Relaxed structures: Sc6SnGeN

In Sc6SnGeN, every Sn atom was replaced by Mn or Hf. Each began in the structure of Sc6SnGeN, and the atoms and the lattice relaxed within its symmetry.

Sc6SnGeN (F-43m), relaxed in PBEsol (Quantum ESPRESSO):
{"group": "F-43m", "cell": {"a": 8.761}, "sites": [["Ge", "4d", 0.25, 0.25, 0.75], ["N", "4a", 0, 0, 0], ["Sc", "24f", 0, 0, 0.2462], ["Sn", "4c", 0.25, 0.25, 0.25]]}

Sc6SnGeN (F-43m), relaxed in MS-B86bl (VASP):
{"group": "F-43m", "cell": {"a": 8.917}, "sites": [["Ge", "4d", 0.25, 0.25, 0.75], ["N", "4a", 0, 0, 0], ["Sc", "24f", 0, 0, 0.2466], ["Sn", "4c", 0.25, 0.25, 0.25]]}

Sc6MnGeN (F-43m), spin-polarized, unstable to distortion according to a learned potential, relaxed in MS-B86bl (VASP) (doubtful):
{"group": "F-43m", "cell": {"a": 8.891}, "sites": [["Ge", "4d", 0.25, 0.25, 0.75], ["Mn", "4c", 0.25, 0.25, 0.25], ["N", "4a", 0, 0, 0], ["Sc", "24f", 0, 0, 0.2473]]}

Sc6HfGeN (F-43m), relaxed in MS-B86bl (VASP):
{"group": "F-43m", "cell": {"a": 9.039}, "sites": [["Ge", "4d", 0.25, 0.25, 0.75], ["Hf", "4c", 0.25, 0.25, 0.25], ["N", "4a", 0, 0, 0], ["Sc", "24f", 0, 0, 0.2444]]}
